Relaxed structures: Ge3Si3N8

In Ge3Si3N8, every Ge atom was replaced by Zr, Sn or Hf. Each began in the structure of Ge3Si3N8, and the atoms and the lattice relaxed within its symmetry.

Zr3Si3N8 (P-6), unstable to distortion according to a learned potential, relaxed in r2SCAN (VASP):
{"group": "P-6", "cell": {"a": 8.356, "c": 3.152}, "sites": [["N", "1c", "1/3", "2/3", 0], ["N", "1f", "2/3", "1/3", 0.5], ["N", "3j", 0.0135, 0.7015, 0], ["N", "3k", 0.0519, 0.3676, 0.5], ["Si", "3j", 0.1769, 0.4297, 0], ["Zr", "3k", 0.3898, 0.2311, 0.5]]}

Hf3Si3N8 (P-6), unstable to distortion according to a learned potential, relaxed in r2SCAN (VASP):
{"group": "P-6", "cell": {"a": 8.301, "c": 3.143}, "sites": [["Hf", "3k", 0.0571, 0.561, 0.5], ["N", "1a", 0, 0, 0], ["N", "1d", "1/3", "2/3", 0.5], ["N", "3j", 0.3554, 0.3266, 0], ["N", "3k", 0.3039, 0.0242, 0.5], ["Si", "3j", 0.2397, 0.0862, 0]]}

Hf3Si3N8 (P-6), unstable to distortion according to a learned potential, relaxed in LDA (VASP):
{"group": "P-6", "cell": {"a": 8.251, "c": 3.121}, "sites": [["Hf", "3k", 0.3915, 0.2307, 0.5], ["N", "1c", "1/3", "2/3", 0], ["N", "1f", "2/3", "1/3", 0.5], ["N", "3j", 0.0091, 0.6968, 0], ["N", "3k", 0.0497, 0.3629, 0.5], ["Si", "3j", 0.1762, 0.4271, 0]]}

Zr3Si3N8 (P-6), held on the lattice of Ge3Si3N8, relaxed in r2SCAN (VASP):
{"group": "P-6", "cell": {"a": 7.823, "c": 2.991}, "sites": [["N", "1c", "1/3", "2/3", 0], ["N", "1f", "2/3", "1/3", 0.5], ["N", "3j", 0.0454, 0.771, 0], ["N", "3k", 0.0183, 0.4049, 0.5], ["Si", "3j", 0.1436, 0.4343, 0], ["Zr", "3k", 0.3882, 0.2618, 0.5]]}

Zr3Si3N8 (P-6), held on the lattice of Ge3Si3N8, relaxed in PBEsol (GPAW):
{"group": "P-6", "cell": {"a": 7.864, "c": 3.006}, "sites": [["N", "1c", "1/3", "2/3", 0], ["N", "1f", "2/3", "1/3", 0.5], ["N", "3j", 0.0423, 0.7638, 0], ["N", "3k", 0.0151, 0.4009, 0.5], ["Si", "3j", 0.1427, 0.433, 0], ["Zr", "3k", 0.3919, 0.2657, 0.5]]}
